Relaxed structures: Co4Zn

Films of Co4Zn were cut with (100), (110) or (101) faces. Each has the bulk's composition, and bare surfaces. Indices refer to the conventional cell of the ordered crystal (I4/m). On the cubic axes of the simpler crystal in which Co and Zn aren't told apart, (100) is of the type {310}, (110) is of the type {210} and (101) is of the type {531}. The in-plane lattice was held at the bulk's, and all atoms relaxed.

The (100) surface of Co4Zn (I4/m), 8.3 Å film, spin-polarized, relaxed in r2SCAN:
15
Lattice="5.6225 0 0 0 3.559 0 0 0 20.7332" pbc="T T F"
Co 5.218 1.78 6.578
Co 1.078 0 7.177
Zn 2.799 1.78 7.411
Co 4.454 0 8.041
Co 0.581 1.78 8.712
Co 2.312 0 9.261
Co 3.907 1.78 9.789
Zn 0 0 10.367
Co 1.716 1.78 10.944
Co 3.311 0 11.472
Co 5.041 1.78 12.022
Co 1.169 0 12.692
Zn 2.824 1.78 13.322
Co 4.544 0 13.556
Co 0.404 1.78 14.155

The (100) surface of Co4Zn (I4/m), 8.3 Å film, spin-polarized, relaxed in PBEsol:
15
Lattice="5.5419 0 0 0 3.5235 0 0 0 20.7332" pbc="T T F"
Co 5.165 1.762 6.675
Co 1.008 0 7.227
Zn 2.754 1.762 7.404
Co 4.379 0 8.095
Co 0.579 1.762 8.754
Co 2.286 0 9.261
Co 3.835 1.762 9.793
Zn 0 0 10.367
Co 1.706 1.762 10.941
Co 3.256 0 11.472
Co 4.963 1.762 11.98
Co 1.163 0 12.638
Zn 2.788 1.762 13.329
Co 4.534 0 13.507
Co 0.376 1.762 14.058

The (101) surface of Co4Zn (I4/m), 8.9 Å film, spin-polarized, relaxed in r2SCAN:
15
Lattice="4.3558 0.0027 0 -0.7297 4.2942 0 0 0 21.3721" pbc="T T F"
Co 2.073 3.438 6.672
Co 0.684 0.121 7.243
Zn 2.905 1.336 7.572
Co 0.717 2.351 8.254
Co 2.912 3.443 8.917
Co 1.431 0.281 9.487
Co 3.603 1.339 10.078
Zn 1.428 2.474 10.686
Co 3.609 3.611 11.294
Co 2.155 0.372 11.885
Co -0.056 1.504 12.455
Co 2.138 2.596 13.118
Zn -0.05 3.611 13.8
Co 2.901 0.531 14.13
Co 0.783 1.509 14.7

The (101) surface of Co4Zn (I4/m), 8.9 Å film, spin-polarized, relaxed in PBEsol:
15
Lattice="4.2965 0 0 -0.7224 4.2353 0 0 0 21.3721" pbc="T T F"
Co 2.041 3.377 6.718
Co 0.696 0.108 7.243
Zn 2.875 1.31 7.596
Co 0.71 2.308 8.283
Co 2.878 3.399 8.916
Co 1.395 0.266 9.492
Co 3.533 1.309 10.081
Zn 1.407 2.438 10.686
Co 3.577 3.568 11.291
Co 2.141 0.375 11.88
Co -0.064 1.478 12.456
Co 2.104 2.568 13.089
Zn -0.061 3.567 13.776
Co 2.84 0.534 14.129
Co 0.773 1.5 14.655
